Relaxed structures: Sn2SiGeO8

A uniaxial stress strained Sn2SiGeO8 along [100]. Positive strain is tensile. Indices refer to the conventional cell of the ordered crystal (Pmmm). The atoms and the rest of the lattice relaxed, so that the only stress is the imposed one.

Sn2SiGeO8 (Pmmm), unstable to distortion according to a learned potential, relaxed in r2SCAN (VASP):
{"group": "Pmmm", "cell": {"a": 3.002, "b": 6.398, "c": 6.521}, "sites": [["Ge", "1d", 0.5, 0, 0.5], ["O", "2m", 0, 0.2808, 0], ["O", "2n", 0, 0.1823, 0.5], ["O", "2s", 0.5, 0, 0.1834], ["O", "2t", 0.5, 0.5, 0.3019], ["Si", "1a", 0, 0, 0], ["Sn", "1f", 0.5, 0.5, 0], ["Sn", "1g", 0, 0.5, 0.5]]}

Sn2SiGeO8 (Pmmm), -0.5% uniaxial strain along [100], relaxed in r2SCAN (VASP):
{"group": "Pmmm", "cell": {"a": 2.987, "b": 6.409, "c": 6.533}, "sites": [["Ge", "1d", 0.5, 0, 0.5], ["O", "2m", 0, 0.2808, 0], ["O", "2n", 0, 0.1823, 0.5], ["O", "2s", 0.5, 0, 0.183], ["O", "2t", 0.5, 0.5, 0.3016], ["Si", "1a", 0, 0, 0], ["Sn", "1f", 0.5, 0.5, 0], ["Sn", "1g", 0, 0.5, 0.5]]}

Sn2SiGeO8 (Pmmm), -0.5% uniaxial strain along [100], relaxed in PBEsol (VASP):
{"group": "Pmmm", "cell": {"a": 2.994, "b": 6.426, "c": 6.548}, "sites": [["Ge", "1d", 0.5, 0, 0.5], ["O", "2m", 0, 0.2813, 0], ["O", "2n", 0, 0.1821, 0.5], ["O", "2s", 0.5, 0, 0.1822], ["O", "2t", 0.5, 0.5, 0.3019], ["Si", "1a", 0, 0, 0], ["Sn", "1f", 0.5, 0.5, 0], ["Sn", "1g", 0, 0.5, 0.5]]}

Sn2SiGeO8 (Pmmm), +0.5% uniaxial strain along [100], relaxed in r2SCAN (VASP):
{"group": "Pmmm", "cell": {"a": 3.017, "b": 6.387, "c": 6.509}, "sites": [["Ge", "1d", 0.5, 0, 0.5], ["O", "2m", 0, 0.2808, 0], ["O", "2n", 0, 0.1823, 0.5], ["O", "2s", 0.5, 0, 0.1837], ["O", "2t", 0.5, 0.5, 0.3022], ["Si", "1a", 0, 0, 0], ["Sn", "1f", 0.5, 0.5, 0], ["Sn", "1g", 0, 0.5, 0.5]]}

Sn2SiGeO8 (Pmmm), +0.5% uniaxial strain along [100], relaxed in PBEsol (VASP):
{"group": "Pmmm", "cell": {"a": 3.024, "b": 6.404, "c": 6.523}, "sites": [["Ge", "1d", 0.5, 0, 0.5], ["O", "2m", 0, 0.2813, 0], ["O", "2n", 0, 0.182, 0.5], ["O", "2s", 0.5, 0, 0.1829], ["O", "2t", 0.5, 0.5, 0.3025], ["Si", "1a", 0, 0, 0], ["Sn", "1f", 0.5, 0.5, 0], ["Sn", "1g", 0, 0.5, 0.5]]}

Sn2SiGeO8 (Pmmm), +1% uniaxial strain along [100], relaxed in r2SCAN (VASP):
{"group": "Pmmm", "cell": {"a": 3.032, "b": 6.377, "c": 6.498}, "sites": [["Ge", "1d", 0.5, 0, 0.5], ["O", "2m", 0, 0.2807, 0], ["O", "2n", 0, 0.1823, 0.5], ["O", "2s", 0.5, 0, 0.1841], ["O", "2t", 0.5, 0.5, 0.3024], ["Si", "1a", 0, 0, 0], ["Sn", "1f", 0.5, 0.5, 0], ["Sn", "1g", 0, 0.5, 0.5]]}

Sn2SiGeO8 (Pmmm), +1% uniaxial strain along [100], relaxed in PBEsol (VASP):
{"group": "Pmmm", "cell": {"a": 3.039, "b": 6.393, "c": 6.511}, "sites": [["Ge", "1d", 0.5, 0, 0.5], ["O", "2m", 0, 0.2813, 0], ["O", "2n", 0, 0.182, 0.5], ["O", "2s", 0.5, 0, 0.1833], ["O", "2t", 0.5, 0.5, 0.3027], ["Si", "1a", 0, 0, 0], ["Sn", "1f", 0.5, 0.5, 0], ["Sn", "1g", 0, 0.5, 0.5]]}

Sn2SiGeO8 (Pmmm), +1% uniaxial strain along [100], other dimensions held, relaxed in r2SCAN (VASP):
{"group": "Pmmm", "cell": {"a": 3.032, "b": 6.398, "c": 6.521}, "sites": [["Ge", "1d", 0.5, 0, 0.5], ["O", "2m", 0, 0.281, 0], ["O", "2n", 0, 0.1822, 0.5], ["O", "2s", 0.5, 0, 0.1836], ["O", "2t", 0.5, 0.5, 0.3024], ["Si", "1a", 0, 0, 0], ["Sn", "1f", 0.5, 0.5, 0], ["Sn", "1g", 0, 0.5, 0.5]]}

Sn2SiGeO8 (Pmmm), +1% uniaxial strain along [100], other dimensions held, relaxed in PBEsol (VASP):
{"group": "Pmmm", "cell": {"a": 3.039, "b": 6.415, "c": 6.536}, "sites": [["Ge", "1d", 0.5, 0, 0.5], ["O", "2m", 0, 0.2815, 0], ["O", "2n", 0, 0.1819, 0.5], ["O", "2s", 0.5, 0, 0.1828], ["O", "2t", 0.5, 0.5, 0.3028], ["Si", "1a", 0, 0, 0], ["Sn", "1f", 0.5, 0.5, 0], ["Sn", "1g", 0, 0.5, 0.5]]}
